Relaxed structures: Sc7AlN8

One point defect at a time was put into Sc7AlN8: N vacancy (site 1 of 4); Sc vacancy (site 2 of 5). The perfect cell has 32 atoms. Its lattice was held, and the atoms relaxed.

Sc7AlN8 (P2/m), relaxed in r2SCAN (VASP):
{"group": "P2/m", "cell": {"a": 5.469, "b": 3.152, "c": 10.447, "beta": 99.85}, "sites": [["Al", "1d", 0.5, 0, 0], ["N", "2m", 0.1323, 0, 0.8789], ["N", "2m", 0.3761, 0, 0.6268], ["N", "2n", 0.1263, 0.5, 0.3726], ["N", "2n", 0.3831, 0.5, 0.1158], ["Sc", "1b", 0, 0.5, 0], ["Sc", "1c", 0, 0, 0.5], ["Sc", "1h", 0.5, 0.5, 0.5], ["Sc", "2m", 0.252, 0, 0.2459], ["Sc", "2n", 0.2519, 0.5, 0.7544]]}

A neutral N vacancy (site 1 of 4) in Sc7AlN8 (P2/m), 32-atom cell, relaxed in r2SCAN (VASP):
31
Lattice="0 -6.3044 0 5.4688 -3.1522 0.0092 -1.8055 3.1522 10.2902" pbc="T T T"
Al 2.735 -6.304 0.012
N 1.886 -4.74 1.205
N 1.886 -1.565 1.205
N 4.504 -6.304 1.264
N 4.535 -3.152 1.274
Sc 3.663 -4.69 2.489
Sc 3.663 -1.614 2.489
Sc 0.882 0 2.481
Sc 0.925 -3.152 2.552
N 0.019 -4.728 3.832
N 2.737 -3.152 3.842
N 0.019 -1.576 3.832
Sc -0.901 0 5.133
Sc 1.812 -4.693 5.195
Sc -0.857 -3.152 5.194
Sc 1.812 -1.612 5.195
N 0.929 -3.152 6.441
N 0.938 0 6.441
N 3.644 -4.735 6.456
N 3.644 -1.569 6.456
Sc 2.739 -3.152 7.777
Sc 0.016 -1.571 7.774
Sc 2.735 0 7.754
Sc 0.016 1.571 7.774
N 1.774 -4.731 9.116
N -0.857 -3.152 9.052
N 1.774 -1.573 9.116
N -0.852 0 9.057
Sc -1.801 -1.57 10.271
Al 0.91 0 10.263
Sc -1.801 1.57 10.271

A neutral Sc vacancy (site 2 of 5) in Sc7AlN8 (P2/m), 32-atom cell, spin-polarized, relaxed in r2SCAN (VASP):
{"group": "C2/m", "cell": {"a": 10.938, "b": 6.304, "c": 10.932, "beta": 109.68}, "sites": [["Al", "4e", 0.25, 0.25, 0], ["N", "4i", 0.1238, 0.5, 0.374], ["N", "4i", 0.1287, 0, 0.3649], ["N", "4i", 0.1324, 0, 0.8822], ["N", "4i", 0.1349, 0.5, 0.8871], ["N", "8j", 0.1267, 0.2512, 0.1184], ["N", "8j", 0.1318, 0.2623, 0.6343], ["Sc", "2a", 0, 0, 0], ["Sc", "2b", 0, 0.5, 0], ["Sc", "2d", 0, 0.5, 0.5], ["Sc", "4f", 0.25, 0.25, 0.5], ["Sc", "4i", 0.2465, 0, 0.7483], ["Sc", "4i", 0.2481, 0, 0.2423], ["Sc", "8j", 0.0023, 0.2457, 0.7481]]}

A neutral Sc vacancy (site 2 of 5) in Sc7AlN8 (P2/m), 32-atom cell, spin-polarized, relaxed in PBEsol (VASP) (doubtful):
{"group": "C2/m", "cell": {"a": 10.86, "b": 6.261, "c": 10.855, "beta": 109.71}, "sites": [["Al", "4e", 0.25, 0.25, 0], ["N", "4i", 0.124, 0.5, 0.3744], ["N", "4i", 0.1289, 0, 0.3648], ["N", "4i", 0.1319, 0, 0.8815], ["N", "4i", 0.1345, 0.5, 0.8871], ["N", "8j", 0.1259, 0.2515, 0.1184], ["N", "8j", 0.1322, 0.2626, 0.6346], ["Sc", "2a", 0, 0, 0], ["Sc", "2b", 0, 0.5, 0], ["Sc", "2d", 0, 0.5, 0.5], ["Sc", "4f", 0.25, 0.25, 0.5], ["Sc", "4i", 0.2461, 0, 0.7473], ["Sc", "4i", 0.2482, 0, 0.2435], ["Sc", "8j", 0.0021, 0.2452, 0.7477]]}
